Relaxed structures: GaAl2B2N5

In GaAl2B2N5, one Ga atom in 5 was replaced by Si or Zn. All runs used one cell of 50 atoms, in which the atoms and the lattice relaxed.

GaAl2B2N5 (Imm2), relaxed in r2SCAN+D3(BJ)-ATM:
{"group": "Imm2", "cell": {"a": 2.868, "b": 14.237, "c": 4.199}, "sites": [["Al", "4d", 0, 0.1989, 0.9988], ["B", "4d", 0, 0.4035, 0.0077], ["Ga", "2a", 0, 0, 0.9995], ["N", "2b", 0, 0.5, 0.1959], ["N", "4d", 0, 0.1025, 0.2961], ["N", "4d", 0, 0.3131, 0.2246]]}

Si substituting for Ga in GaAl2B2N5 (Imm2), 1 in 5, relaxed in r2SCAN (doubtful: the cells may differ in a second way, such as a distortion that only some of them made, so their differences needn't come from the stated change):
50
Lattice="5.8082 0 -4.0836 4.4333 -7.1251 2.1476 -4.4333 -7.1251 -2.1476" pbc="T T T"
N 1.507 -7.125 -5.431
Ga -0.065 -7.125 -4.261
Al 2.902 -9.963 -4.113
Al 5.795 -9.959 -4.087
Ga 2.966 -7.125 -4.077
Al 2.902 -4.287 -4.113
Al 5.795 -4.291 -4.087
Ga 5.79 -7.125 -4.048
B 6.315 -12.891 -3.833
B 6.315 -1.359 -3.833
N 2.891 -11.609 -3.209
N 2.891 -2.642 -3.209
N 5.887 -11.612 -3.149
N 5.887 -2.638 -3.149
N 0.009 -8.563 -2.96
N 0.009 -5.687 -2.96
N 2.882 -8.589 -2.851
N 2.882 -5.661 -2.851
N 5.673 -8.58 -2.81
N 5.673 -5.67 -2.81
Al 1.413 -11.433 -2.095
Al 4.369 -11.442 -2.061
B -1.366 -8.502 -2.075
B -1.366 -5.749 -2.075
Al 1.413 -2.818 -2.095
Al 4.369 -2.809 -2.061
B 1.456 -8.521 -2.04
B 4.306 -8.537 -1.951
B 7.225 -8.481 -2.008
B 7.225 -5.77 -2.008
B 1.456 -5.73 -2.04
B 4.306 -5.713 -1.951
N -1.414 -7.125 -1.283
N -1.452 -9.797 -1.165
N 1.413 -9.823 -1.172
N 1.474 -7.125 -1.212
N 7.259 -7.125 -1.167
N -1.452 -4.453 -1.165
N 1.413 -4.427 -1.172
N 4.356 -9.813 -1.064
N 4.356 -4.438 -1.064
N 4.224 -7.125 -1.03
N 1.593 -12.793 -0.801
N 1.593 -1.457 -0.801
Al 2.86 -9.965 0.008
Si 2.76 -7.125 0.036
Al 2.86 -4.286 0.008
Ga 5.827 -7.125 0.098
N 2.543 -8.495 1.025
N 2.543 -5.755 1.025

Si substituting for Ga in GaAl2B2N5 (Imm2), 1 in 5, relaxed in PBEsol (doubtful: this method may have relaxed the cell to another structure than the given one):
50
Lattice="5.7328 0 -4.1757 4.3009 -7.1464 2.0896 -4.3009 -7.1464 -2.0896" pbc="T T T"
N 1.452 -7.146 -5.467
Al 2.858 -9.99 -4.18
Al 5.729 -9.994 -4.163
Ga 0.008 -7.146 -4.193
Ga 2.875 -7.146 -4.168
Ga 5.719 -7.146 -4.158
Al 2.858 -4.302 -4.18
Al 5.729 -4.299 -4.163
N 2.874 -11.654 -3.272
N 5.728 -11.659 -3.269
N 2.874 -2.639 -3.272
N 5.728 -2.633 -3.269
N 0.026 -8.589 -2.917
N 2.858 -8.608 -2.916
N 5.69 -8.596 -2.909
N 0.026 -5.704 -2.917
N 2.858 -5.685 -2.916
N 5.69 -5.697 -2.909
Al 4.303 -11.473 -2.094
Al 1.438 -11.445 -2.098
B -1.411 -8.522 -2.056
B 7.1 -8.504 -2.068
B -1.411 -5.771 -2.056
B 7.1 -5.788 -2.068
Al 1.438 -2.848 -2.098
Al 4.303 -2.819 -2.094
B 4.262 -8.551 -2.044
B 1.452 -8.544 -2.045
B 1.452 -5.749 -2.045
B 4.262 -5.742 -2.044
N -1.418 -7.146 -1.268
N 7.147 -7.146 -1.281
N 4.297 -9.829 -1.16
N 1.512 -7.146 -1.173
N 4.21 -7.146 -1.174
N 4.297 -4.464 -1.16
N -1.431 -9.803 -1.145
N 1.429 -9.816 -1.15
N -1.431 -4.49 -1.145
N 1.429 -4.477 -1.15
N 1.461 -12.833 -0.847
N 1.461 -1.459 -0.847
B 0.069 -12.935 0.015
Al 2.866 -10.009 -0.004
Si 2.861 -7.146 0
Ga 5.739 -7.146 0.014
Al 2.866 -4.283 -0.004
B 0.069 -1.357 0.015
N 2.86 -8.512 1.127
N 2.86 -5.78 1.127

Si substituting for Ga in GaAl2B2N5 (Imm2), 1 in 5, relaxed in r2SCAN+D3(BJ)-ATM (doubtful: the cells may differ in a second way, such as a distortion that only some of them made, so their differences needn't come from the stated change):
50
Lattice="5.7938 0 -4.0786 4.4204 -7.111 2.1423 -4.4204 -7.111 -2.1423" pbc="T T T"
N 1.502 -7.111 -5.422
Ga -0.064 -7.111 -4.253
Al 2.895 -9.944 -4.107
Al 5.781 -9.939 -4.081
Ga 2.958 -7.111 -4.072
Al 2.895 -4.278 -4.107
Al 5.781 -4.283 -4.081
Ga 5.777 -7.111 -4.043
B 6.294 -12.865 -3.832
B 6.294 -1.357 -3.832
N 2.884 -11.586 -3.205
N 2.884 -2.636 -3.205
N 5.871 -11.589 -3.146
N 5.871 -2.633 -3.146
N 0.01 -8.546 -2.954
N 0.01 -5.676 -2.954
N 2.875 -8.572 -2.847
N 5.66 -8.563 -2.807
N 2.875 -5.65 -2.847
N 5.66 -5.659 -2.807
Al 1.41 -11.41 -2.091
Al 4.358 -11.419 -2.058
B -1.363 -8.485 -2.071
B -1.363 -5.737 -2.071
Al 1.41 -2.813 -2.091
Al 4.358 -2.804 -2.058
B 1.451 -8.503 -2.037
B 7.206 -8.464 -2.006
B 7.206 -5.758 -2.006
B 1.451 -5.719 -2.037
B 4.294 -8.519 -1.95
B 4.294 -5.703 -1.95
N -1.41 -7.111 -1.281
N -1.448 -9.777 -1.163
N 1.41 -9.804 -1.17
N 1.471 -7.111 -1.21
N 7.24 -7.111 -1.167
N -1.448 -4.445 -1.163
N 1.41 -4.418 -1.17
N 4.345 -9.794 -1.064
N 4.345 -4.429 -1.064
N 4.214 -7.111 -1.031
N 1.588 -12.768 -0.801
N 1.588 -1.455 -0.801
Al 2.854 -9.946 0.007
Si 2.756 -7.111 0.036
Al 2.854 -4.276 0.007
Ga 5.811 -7.111 0.095
N 2.542 -8.479 1.026
N 2.542 -5.743 1.026

Zn substituting for Ga in GaAl2B2N5 (Imm2), 1 in 5, spin-polarized, relaxed in r2SCAN:
50
Lattice="5.7028 0 -4.24 4.2769 -7.1278 2.1197 -4.2769 -7.1278 -2.1197" pbc="T T T"
N 1.415 -7.128 -5.514
Al 2.858 -9.98 -4.252
Al 2.858 -4.275 -4.252
B 5.665 -12.868 -4.192
Ga -0.017 -7.128 -4.231
Ga 2.861 -7.128 -4.25
B 5.665 -1.387 -4.192
N 2.845 -11.586 -3.269
N 5.703 -11.578 -3.275
N 2.845 -2.67 -3.269
N 5.703 -2.677 -3.275
N -0.002 -8.595 -2.992
N 2.86 -8.598 -3.006
N 5.714 -8.596 -2.996
N -0.002 -5.661 -2.992
N 2.86 -5.657 -3.006
N 5.714 -5.659 -2.996
Al 1.422 -11.422 -2.115
Al 4.276 -11.403 -2.117
B -1.418 -8.515 -2.09
B 1.442 -8.516 -2.113
B 4.271 -8.514 -2.113
B 7.148 -8.518 -2.078
B -1.418 -5.74 -2.09
B 1.442 -5.74 -2.113
B 4.271 -5.742 -2.113
B 7.148 -5.738 -2.078
Al 4.276 -2.852 -2.117
Al 1.422 -2.834 -2.115
N 1.439 -7.128 -1.361
N 4.275 -7.128 -1.36
N -1.398 -7.128 -1.291
N 7.099 -7.128 -1.278
N -1.423 -9.801 -1.182
N 1.429 -9.783 -1.175
N 4.277 -9.775 -1.166
N -1.423 -4.454 -1.182
N 1.429 -4.472 -1.175
N 4.277 -4.48 -1.166
N 1.415 -12.794 -0.856
N 1.415 -1.462 -0.856
Al 0 -9.968 -0.015
Al 2.85 -9.923 0.004
Ga 0.052 -7.128 0.01
Zn 2.854 -7.128 0.043
Ga 5.655 -7.128 0.023
Al 0 -4.287 -0.015
Al 2.85 -4.333 0.004
N 2.845 -8.614 1.312
N 2.845 -5.641 1.312

Zn substituting for Ga in GaAl2B2N5 (Imm2), 1 in 5, spin-polarized, relaxed in PBEsol:
50
Lattice="5.6869 0 -4.2475 4.2646 -7.1246 2.123 -4.2646 -7.1246 -2.123" pbc="T T T"
N 1.413 -7.125 -5.531
Al 2.851 -9.977 -4.255
Ga 2.854 -7.125 -4.253
Al 2.851 -4.272 -4.255
B 5.653 -12.867 -4.204
Ga -0.017 -7.125 -4.238
B 5.653 -1.382 -4.204
N 2.837 -11.592 -3.28
N 5.687 -11.585 -3.286
N 2.837 -2.657 -3.28
N 5.687 -2.664 -3.286
N -0.005 -8.588 -2.99
N 2.852 -8.59 -3.001
N 5.701 -8.59 -2.993
N -0.005 -5.661 -2.99
N 2.852 -5.659 -3.001
N 5.701 -5.66 -2.993
Al 1.418 -11.415 -2.114
Al 4.263 -11.397 -2.117
B -1.416 -8.508 -2.097
B 1.435 -8.504 -2.115
B 4.262 -8.502 -2.114
B 7.125 -8.509 -2.087
B -1.416 -5.741 -2.097
B 1.435 -5.745 -2.115
B 4.262 -5.747 -2.114
B 7.125 -5.74 -2.087
Al 4.263 -2.852 -2.117
Al 1.418 -2.835 -2.114
N 1.431 -7.125 -1.364
N 4.266 -7.125 -1.363
N -1.398 -7.125 -1.3
N 7.082 -7.125 -1.289
N -1.419 -9.788 -1.19
N 1.424 -9.769 -1.183
N 4.266 -9.762 -1.174
N -1.419 -4.461 -1.19
N 1.424 -4.48 -1.183
N 4.266 -4.488 -1.174
N 1.411 -12.792 -0.849
N 1.411 -1.457 -0.849
Al 0 -9.966 -0.011
Al 2.842 -9.916 0.007
Ga 0.056 -7.125 0.007
Zn 2.846 -7.125 0.032
Ga 5.635 -7.125 0.018
Al 0 -4.283 -0.011
Al 2.842 -4.333 0.007
N 2.838 -8.602 1.317
N 2.838 -5.647 1.317

Zn substituting for Ga in GaAl2B2N5 (Imm2), 1 in 5, spin-polarized, relaxed in r2SCAN+D3(BJ)-ATM:
50
Lattice="5.689 0 -4.2334 4.2664 -7.1135 2.1163 -4.2664 -7.1135 -2.1163" pbc="T T T"
N 1.412 -7.113 -5.506
B 5.652 -12.843 -4.186
Al 2.852 -9.961 -4.245
Ga -0.017 -7.113 -4.225
Ga 2.854 -7.113 -4.243
Al 2.852 -4.266 -4.245
B 5.652 -1.384 -4.186
N 2.838 -11.563 -3.264
N 5.689 -11.555 -3.269
N 2.838 -2.664 -3.264
N 5.689 -2.672 -3.269
N -0.002 -8.578 -2.987
N 2.853 -8.581 -3.001
N 5.7 -8.579 -2.991
N -0.002 -5.649 -2.987
N 2.853 -5.646 -3.001
N 5.7 -5.648 -2.991
Al 1.419 -11.398 -2.111
Al 4.265 -11.38 -2.113
B -1.415 -8.498 -2.087
B 1.439 -8.499 -2.11
B 4.261 -8.497 -2.11
B 7.13 -8.5 -2.075
B -1.415 -5.729 -2.087
B 1.439 -5.728 -2.11
B 4.261 -5.73 -2.11
B 7.13 -5.727 -2.075
Al 1.419 -2.829 -2.111
Al 4.265 -2.847 -2.113
N 1.436 -7.113 -1.359
N 4.264 -7.113 -1.359
N -1.394 -7.113 -1.289
N 7.081 -7.113 -1.276
N -1.419 -9.782 -1.181
N 1.425 -9.763 -1.173
N 4.266 -9.755 -1.164
N 1.425 -4.464 -1.173
N 4.266 -4.471 -1.164
N -1.419 -4.445 -1.181
N 1.411 -12.768 -0.854
N 1.411 -1.459 -0.854
Al 0 -9.949 -0.014
Al 2.843 -9.903 0.005
Ga 0.052 -7.113 0.009
Zn 2.847 -7.113 0.042
Ga 5.641 -7.113 0.023
Al 0 -4.278 -0.014
Al 2.843 -4.324 0.005
N 2.838 -8.597 1.31
N 2.838 -5.63 1.31
